Computed properties of ZrSi2NbN4 (Cmmm)

This crystal was built from ZrTi2NbN4 (Cmmm; itself made from TiN by substitution) by replacing Ti by Si.

PBEsol: plane-wave DFT (GPAW), gave the structure
PET-MAD-S 1.6: machine-learned potential, relaxed for itself

Computing times, on virtual CPUs of a shared server
Method | k-points | One run
PBEsol (GPAW) | 8×8×13 | 3.9 min on 8 CPUs
PET-MAD-S 1.6 | n/a | under 1 s on 1 CPU
One run is the wall time to compute the 8-atom cell from scratch, at fixed geometry with those k-points, plus any analysis of its bands, orbitals and charges, which differs between methods.

A machine-learned potential finds that this structure, once disturbed, distorts and gains at least 403 meV per atom. The density of states is a broadened average over interpolated bands, and can be 20% or more from the value at the Fermi level itself.

The crystal is orthorhombic (Cmmm). Its primitive cell in POSCAR format:
ZrSi2NbN4
1.0
3.084 -4.4312 0
3.084 4.4312 0
0 0 3.1059
N Si Zr Nb
4 2 1 1
Direct
0.2551 0.7449 0
0.7444 0.7444 0.5
0.2556 0.2556 0.5
0.7449 0.2551 0
0.5 0 0.5
0 0.5 0.5
0 0 0
0.5 0.5 0

Property | PBEsol | PET-MAD-S 1.6
Formation energy (eV/atom) | −0.550 | −0.489
Volume per atom (Å³) | 10.61 | 10.74
Density of states at E_F (states/eV per atom) | 0.39 | n/a

It has no band gap in PBEsol.

At 0 K, PET-MAD-S 1.6 finds it unstable, with imaginary vibration at the zone centre (down to 453i cm⁻¹).